Relaxed structures: Cu2Te

Hydrostatic pressure was applied to Cu2Te. The atoms and the lattice relaxed at each pressure.

Cu2Te (Fm-3m), at 3 GPa, relaxed in PBE (GPAW):
{"group": "Fm-3m", "cell": {"a": 6.095}, "sites": [["Cu", "8c", 0.25, 0.25, 0.25], ["Te", "4a", 0, 0, 0]]}

Cu2Te (Fm-3m), at 6 GPa, relaxed in PBE (GPAW):
{"group": "Fm-3m", "cell": {"a": 6.03}, "sites": [["Cu", "8c", 0.25, 0.25, 0.25], ["Te", "4a", 0, 0, 0]]}

Cu2Te (Fm-3m), at 9 GPa, relaxed in PBE (GPAW):
{"group": "Fm-3m", "cell": {"a": 5.973}, "sites": [["Cu", "8c", 0.25, 0.25, 0.25], ["Te", "4a", 0, 0, 0]]}
